Relaxed structures: Al8PAs7

In Al8PAs7, one P atom in 4 was replaced by Si or Se. All runs used one cell of 64 atoms, in which the atoms and the lattice relaxed.

Al8PAs7 (R3), relaxed in r2SCAN (our DFT code):
{"group": "R3", "cell": {"a": 9.814, "c": 12.008}, "sites": [["Al", "3a", 0, 0, 0.1576], ["Al", "3a", 0, 0, 0.8393], ["Al", "9b", 0.0418, 0.2643, 0.6154], ["Al", "9b", 0.1063, 0.712, 0.0514], ["As", "3a", 0, 0, 0.3581], ["As", "9b", 0.0222, 0.2627, 0.1198], ["As", "9b", 0.0956, 0.6921, 0.5467], ["P", "3a", 0, 0, 0.6451]]}

Al8PAs7 (R3), relaxed in PBEsol (our DFT code):
{"group": "R3", "cell": {"a": 9.77, "c": 11.948}, "sites": [["Al", "3a", 0, 0, 0.1604], ["Al", "3a", 0, 0, 0.8426], ["Al", "9b", 0.0453, 0.7729, 0.6157], ["Al", "9b", 0.1109, 0.4035, 0.0511], ["As", "3a", 0, 0, 0.6398], ["As", "9b", 0.0238, 0.7616, 0.1207], ["As", "9b", 0.0912, 0.4053, 0.5461], ["P", "3a", 0, 0, 0.3564]]}

Al8PAs7 (R3), relaxed in GAM (VASP):
{"group": "R3", "cell": {"a": 9.955, "c": 12.206}, "sites": [["Al", "3a", 0, 0, 0.157], ["Al", "3a", 0, 0, 0.8383], ["Al", "9b", 0.041, 0.2604, 0.6164], ["Al", "9b", 0.1065, 0.712, 0.0506], ["As", "3a", 0, 0, 0.3554], ["As", "9b", 0.0248, 0.2651, 0.1196], ["As", "9b", 0.0971, 0.6955, 0.5471], ["P", "3a", 0, 0, 0.648]]}

Al8PAs7 (R3), relaxed in r2SCAN+D3(BJ)-ATM (our DFT code):
{"group": "R3", "cell": {"a": 9.773, "c": 11.956}, "sites": [["Al", "3a", 0, 0, 0.1605], ["Al", "3a", 0, 0, 0.8426], ["Al", "9b", 0.045, 0.7728, 0.6154], ["Al", "9b", 0.1107, 0.4026, 0.0512], ["As", "3a", 0, 0, 0.6416], ["As", "9b", 0.0251, 0.7622, 0.12], ["As", "9b", 0.0926, 0.4041, 0.5468], ["P", "3a", 0, 0, 0.3552]]}

Al8PAs7 (R3), relaxed in HSE06 (VASP):
{"group": "R3", "cell": {"a": 9.782, "c": 11.966}, "sites": [["Al", "3a", 0, 0, 0.158], ["Al", "3a", 0, 0, 0.8389], ["Al", "9b", 0.0421, 0.2641, 0.6154], ["Al", "9b", 0.1066, 0.7126, 0.0513], ["As", "3a", 0, 0, 0.3592], ["As", "9b", 0.0207, 0.2621, 0.1203], ["As", "9b", 0.0951, 0.6911, 0.5463], ["P", "3a", 0, 0, 0.6443]]}

Al8PAs7 (R3), relaxed in B3PW91 (VASP):
{"group": "R3", "cell": {"a": 9.803, "c": 11.994}, "sites": [["Al", "3a", 0, 0, 0.1613], ["Al", "3a", 0, 0, 0.8418], ["Al", "9b", 0.0462, 0.7734, 0.6153], ["Al", "9b", 0.1115, 0.4024, 0.0514], ["As", "3a", 0, 0, 0.641], ["As", "9b", 0.0245, 0.7618, 0.1204], ["As", "9b", 0.0921, 0.4045, 0.5465], ["P", "3a", 0, 0, 0.3555]]}

Si substituting for P in Al8PAs7 (R3), 1 in 4, spin-polarized, relaxed in r2SCAN (our DFT code) (doubtful: the k-mesh, or the interpolation on it, may be too coarse):
{"group": "R3", "cell": {"a": 19.655, "c": 11.998}, "sites": [["Al", "3a", 0, 0, 0.1639], ["Al", "3a", 0, 0, 0.8415], ["Al", "9b", 0.0197, 0.8862, 0.3843], ["Al", "9b", 0.0211, 0.3889, 0.3845], ["Al", "9b", 0.0344, 0.8116, 0.7186], ["Al", "9b", 0.0529, 0.6968, 0.9493], ["Al", "9b", 0.0536, 0.1977, 0.9481], ["Al", "9b", 0.1365, 0.023, 0.6124], ["Al", "9b", 0.1442, 0.4479, 0.9483], ["Al", "9b", 0.1667, 0.3335, 0.1755], ["Al", "9b", 0.1667, 0.3344, 0.4944], ["Al", "9b", 0.1882, 0.7223, 0.7184], ["As", "3a", 0, 0, 0.6385], ["As", "9b", 0.011, 0.3795, 0.8799], ["As", "9b", 0.011, 0.8797, 0.8796], ["As", "9b", 0.0359, 0.8218, 0.2126], ["As", "9b", 0.0479, 0.7024, 0.4548], ["As", "9b", 0.0492, 0.2033, 0.4527], ["As", "9b", 0.131, 0.0117, 0.1195], ["As", "9b", 0.1546, 0.4532, 0.4524], ["As", "9b", 0.167, 0.3341, 0.9745], ["As", "9b", 0.1761, 0.7131, 0.2148], ["P", "9b", 0.1668, 0.8332, 0.689], ["Si", "3a", 0, 0, 0.3654]]}

Si substituting for P in Al8PAs7 (R3), 1 in 4, spin-polarized, relaxed in PBEsol (our DFT code) (doubtful: the k-mesh, or the interpolation on it, may be too coarse):
{"group": "R3", "cell": {"a": 19.567, "c": 11.933}, "sites": [["Al", "3a", 0, 0, 0.1667], ["Al", "3a", 0, 0, 0.8416], ["Al", "9b", 0.0188, 0.8855, 0.3837], ["Al", "9b", 0.0207, 0.3891, 0.3844], ["Al", "9b", 0.035, 0.8119, 0.7186], ["Al", "9b", 0.0528, 0.6967, 0.95], ["Al", "9b", 0.0536, 0.1976, 0.9485], ["Al", "9b", 0.1365, 0.0232, 0.6119], ["Al", "9b", 0.1442, 0.4479, 0.9484], ["Al", "9b", 0.1664, 0.3334, 0.1756], ["Al", "9b", 0.1666, 0.3347, 0.4941], ["Al", "9b", 0.1881, 0.7225, 0.7181], ["As", "3a", 0, 0, 0.6359], ["As", "9b", 0.0094, 0.3786, 0.8791], ["As", "9b", 0.0095, 0.8789, 0.8788], ["As", "9b", 0.0365, 0.8231, 0.2114], ["As", "9b", 0.0475, 0.7031, 0.456], ["As", "9b", 0.0491, 0.2036, 0.4529], ["As", "9b", 0.1301, 0.0106, 0.1206], ["As", "9b", 0.1557, 0.454, 0.4528], ["As", "9b", 0.167, 0.3342, 0.9721], ["As", "9b", 0.1743, 0.7122, 0.2141], ["P", "9b", 0.1669, 0.3338, 0.6906], ["Si", "3a", 0, 0, 0.3708]]}

Si substituting for P in Al8PAs7 (R3), 1 in 4, spin-polarized, relaxed in GAM (VASP) (doubtful: the k-mesh, or the interpolation on it, may be too coarse):
{"group": "R3", "cell": {"a": 19.937, "c": 12.195}, "sites": [["Al", "3a", 0, 0, 0.1571], ["Al", "3a", 0, 0, 0.8357], ["Al", "9b", 0.0001, 0.5002, 0.157], ["Al", "9b", 0.0009, 0.4998, 0.838], ["Al", "9b", 0.0226, 0.6364, 0.3834], ["Al", "9b", 0.0228, 0.1361, 0.3871], ["Al", "9b", 0.0299, 0.219, 0.7177], ["Al", "9b", 0.0571, 0.354, 0.9499], ["Al", "9b", 0.0572, 0.8542, 0.9491], ["Al", "9b", 0.1312, 0.112, 0.6167], ["Al", "9b", 0.1454, 0.7029, 0.9493], ["Al", "9b", 0.1889, 0.4688, 0.7179], ["As", "3a", 0, 0, 0.3578], ["As", "9b", 0.0007, 0.5003, 0.356], ["As", "9b", 0.0136, 0.1321, 0.881], ["As", "9b", 0.0139, 0.6318, 0.8791], ["As", "9b", 0.0339, 0.2144, 0.2148], ["As", "9b", 0.0463, 0.3456, 0.4532], ["As", "9b", 0.0465, 0.8443, 0.4518], ["As", "9b", 0.1326, 0.1202, 0.1198], ["As", "9b", 0.1538, 0.7013, 0.4534], ["As", "9b", 0.1811, 0.4645, 0.2146], ["P", "9b", 0.0002, 0.5002, 0.6472], ["Si", "3a", 0, 0, 0.6385]]}

Si substituting for P in Al8PAs7 (R3), 1 in 4, spin-polarized, relaxed in r2SCAN+D3(BJ)-ATM (our DFT code) (doubtful: the k-mesh, or the interpolation on it, may be too coarse):
{"group": "R3", "cell": {"a": 19.573, "c": 11.945}, "sites": [["Al", "3a", 0, 0, 0.1582], ["Al", "3a", 0, 0, 0.836], ["Al", "9b", 0.0001, 0.5, 0.1576], ["Al", "9b", 0.0011, 0.5, 0.8392], ["Al", "9b", 0.0226, 0.6365, 0.3839], ["Al", "9b", 0.0228, 0.1364, 0.3876], ["Al", "9b", 0.0298, 0.2187, 0.7183], ["Al", "9b", 0.0555, 0.3543, 0.9489], ["Al", "9b", 0.0555, 0.8547, 0.9484], ["Al", "9b", 0.1335, 0.114, 0.6159], ["Al", "9b", 0.1451, 0.7012, 0.9482], ["Al", "9b", 0.1891, 0.4689, 0.7184], ["As", "3a", 0, 0, 0.3618], ["As", "9b", 0.0008, 0.5003, 0.3591], ["As", "9b", 0.0116, 0.1309, 0.8803], ["As", "9b", 0.012, 0.6308, 0.8784], ["As", "9b", 0.0348, 0.2134, 0.2142], ["As", "9b", 0.0461, 0.3441, 0.4535], ["As", "9b", 0.0463, 0.8426, 0.452], ["As", "9b", 0.1312, 0.1204, 0.1205], ["As", "9b", 0.1552, 0.7026, 0.4543], ["As", "9b", 0.1792, 0.4634, 0.2139], ["P", "9b", 0.0004, 0.5002, 0.6441], ["Si", "3a", 0, 0, 0.6339]]}

Se substituting for P in Al8PAs7 (R3), 1 in 4, relaxed in r2SCAN (our DFT code):
{"group": "R3", "cell": {"a": 19.674, "c": 12.048}, "sites": [["Al", "3a", 0, 0, 0.1513], ["Al", "3a", 0, 0, 0.8426], ["Al", "9b", 0.0001, 0.4996, 0.8423], ["Al", "9b", 0.0206, 0.3887, 0.3844], ["Al", "9b", 0.0218, 0.8804, 0.3861], ["Al", "9b", 0.0349, 0.8124, 0.7193], ["Al", "9b", 0.0521, 0.6973, 0.9484], ["Al", "9b", 0.0534, 0.1977, 0.9489], ["Al", "9b", 0.1355, 0.0216, 0.6164], ["Al", "9b", 0.1441, 0.4465, 0.9486], ["Al", "9b", 0.1662, 0.3338, 0.4941], ["Al", "9b", 0.1877, 0.7228, 0.7165], ["As", "3a", 0, 0, 0.6423], ["As", "9b", 0.0113, 0.3796, 0.8802], ["As", "9b", 0.0115, 0.88, 0.8804], ["As", "9b", 0.0348, 0.8205, 0.2112], ["As", "9b", 0.0474, 0.2016, 0.4532], ["As", "9b", 0.0481, 0.7024, 0.453], ["As", "9b", 0.1319, 0.013, 0.1201], ["As", "9b", 0.1534, 0.4522, 0.4534], ["As", "9b", 0.1664, 0.8329, 0.9756], ["As", "9b", 0.1783, 0.7143, 0.2165], ["P", "9b", 0.0001, 0.4999, 0.3545], ["Se", "3a", 0, 0, 0.3545]]}

Se substituting for P in Al8PAs7 (R3), 1 in 4, relaxed in PBEsol (our DFT code):
{"group": "R3", "cell": {"a": 19.582, "c": 11.991}, "sites": [["Al", "3a", 0, 0, 0.1568], ["Al", "3a", 0, 0, 0.8502], ["Al", "9b", 0.0002, 0.4994, 0.8398], ["Al", "9b", 0.0212, 0.1354, 0.3828], ["Al", "9b", 0.0214, 0.6362, 0.3846], ["Al", "9b", 0.031, 0.2202, 0.7176], ["Al", "9b", 0.0553, 0.3533, 0.9491], ["Al", "9b", 0.0562, 0.8539, 0.9506], ["Al", "9b", 0.1405, 0.1192, 0.6142], ["Al", "9b", 0.1462, 0.7021, 0.9475], ["Al", "9b", 0.1663, 0.3334, 0.4907], ["Al", "9b", 0.189, 0.4689, 0.7173], ["As", "3a", 0, 0, 0.3592], ["As", "9b", 0.0002, 0.5006, 0.3596], ["As", "9b", 0.0115, 0.6303, 0.8796], ["As", "9b", 0.0122, 0.1317, 0.8792], ["As", "9b", 0.0349, 0.2141, 0.2123], ["As", "9b", 0.0455, 0.3433, 0.4538], ["As", "9b", 0.0472, 0.8441, 0.4504], ["As", "9b", 0.1309, 0.1207, 0.1203], ["As", "9b", 0.1551, 0.702, 0.4565], ["As", "9b", 0.1781, 0.4647, 0.2128], ["P", "9b", 0.1666, 0.3336, 0.9776], ["Se", "3a", 0, 0, 0.6447]]}

Se substituting for P in Al8PAs7 (R3), 1 in 4, relaxed in GAM (VASP):
{"group": "R3", "cell": {"a": 19.983, "c": 12.253}, "sites": [["Al", "3a", 0, 0, 0.1564], ["Al", "3a", 0, 0, 0.848], ["Al", "9b", 0, 0.4994, 0.1573], ["Al", "9b", 0.0008, 0.4995, 0.8381], ["Al", "9b", 0.0211, 0.6358, 0.3838], ["Al", "9b", 0.0217, 0.1351, 0.3837], ["Al", "9b", 0.0308, 0.2199, 0.7177], ["Al", "9b", 0.0569, 0.3535, 0.95], ["Al", "9b", 0.0578, 0.8542, 0.9512], ["Al", "9b", 0.1428, 0.1209, 0.6141], ["Al", "9b", 0.1459, 0.7037, 0.948], ["Al", "9b", 0.1891, 0.4688, 0.7175], ["As", "3a", 0, 0, 0.3547], ["As", "9b", 0.0003, 0.5005, 0.3552], ["As", "9b", 0.0141, 0.6318, 0.8802], ["As", "9b", 0.0144, 0.1327, 0.8809], ["As", "9b", 0.0333, 0.2149, 0.2142], ["As", "9b", 0.0464, 0.3461, 0.453], ["As", "9b", 0.0479, 0.8457, 0.4493], ["As", "9b", 0.1329, 0.1201, 0.1193], ["As", "9b", 0.1519, 0.7004, 0.4556], ["As", "9b", 0.1803, 0.4655, 0.2137], ["P", "9b", 0, 0.4998, 0.6483], ["Se", "3a", 0, 0, 0.6471]]}

Se substituting for P in Al8PAs7 (R3), 1 in 4, relaxed in r2SCAN+D3(BJ)-ATM (our DFT code):
{"group": "R3", "cell": {"a": 19.588, "c": 11.995}, "sites": [["Al", "3a", 0, 0, 0.1572], ["Al", "3a", 0, 0, 0.8491], ["Al", "9b", 0.0004, 0.4995, 0.8396], ["Al", "9b", 0.0213, 0.636, 0.3848], ["Al", "9b", 0.0213, 0.1354, 0.3835], ["Al", "9b", 0.031, 0.22, 0.718], ["Al", "9b", 0.0552, 0.3537, 0.949], ["Al", "9b", 0.056, 0.8541, 0.9503], ["Al", "9b", 0.1411, 0.1195, 0.614], ["Al", "9b", 0.1459, 0.7017, 0.9474], ["Al", "9b", 0.1662, 0.3334, 0.4908], ["Al", "9b", 0.1889, 0.4689, 0.7176], ["As", "3a", 0, 0, 0.358], ["As", "9b", 0.0002, 0.5005, 0.358], ["As", "9b", 0.0122, 0.6308, 0.8802], ["As", "9b", 0.0129, 0.1319, 0.8798], ["As", "9b", 0.0346, 0.2144, 0.2131], ["As", "9b", 0.0462, 0.3445, 0.4532], ["As", "9b", 0.0477, 0.8449, 0.4501], ["As", "9b", 0.1315, 0.1201, 0.1197], ["As", "9b", 0.154, 0.7016, 0.4556], ["As", "9b", 0.179, 0.465, 0.2134], ["P", "9b", 0.1666, 0.3335, 0.9787], ["Se", "3a", 0, 0, 0.6453]]}

Se substituting for P in Al8PAs7 (R3), 1 in 4, relaxed in HSE06 (VASP):
{"group": "R3", "cell": {"a": 19.609, "c": 12.008}, "sites": [["Al", "3a", 0, 0, 0.1574], ["Al", "3a", 0, 0, 0.8485], ["Al", "9b", 0.0004, 0.4995, 0.8391], ["Al", "9b", 0.0216, 0.6362, 0.3849], ["Al", "9b", 0.0217, 0.1356, 0.3834], ["Al", "9b", 0.0308, 0.2203, 0.718], ["Al", "9b", 0.0555, 0.354, 0.9489], ["Al", "9b", 0.0563, 0.8544, 0.9503], ["Al", "9b", 0.1412, 0.1193, 0.614], ["Al", "9b", 0.1456, 0.7017, 0.9474], ["Al", "9b", 0.1662, 0.3334, 0.4913], ["Al", "9b", 0.1893, 0.4691, 0.7176], ["As", "3a", 0, 0, 0.3584], ["As", "9b", 0.0002, 0.5006, 0.3587], ["As", "9b", 0.0119, 0.6306, 0.8799], ["As", "9b", 0.0125, 0.1318, 0.8795], ["As", "9b", 0.0347, 0.2142, 0.2127], ["As", "9b", 0.0459, 0.3439, 0.4535], ["As", "9b", 0.0474, 0.8445, 0.4504], ["As", "9b", 0.1313, 0.1204, 0.12], ["As", "9b", 0.1545, 0.7017, 0.4561], ["As", "9b", 0.1786, 0.4648, 0.2131], ["P", "9b", 0.1666, 0.3335, 0.9782], ["Se", "3a", 0, 0, 0.6448]]}
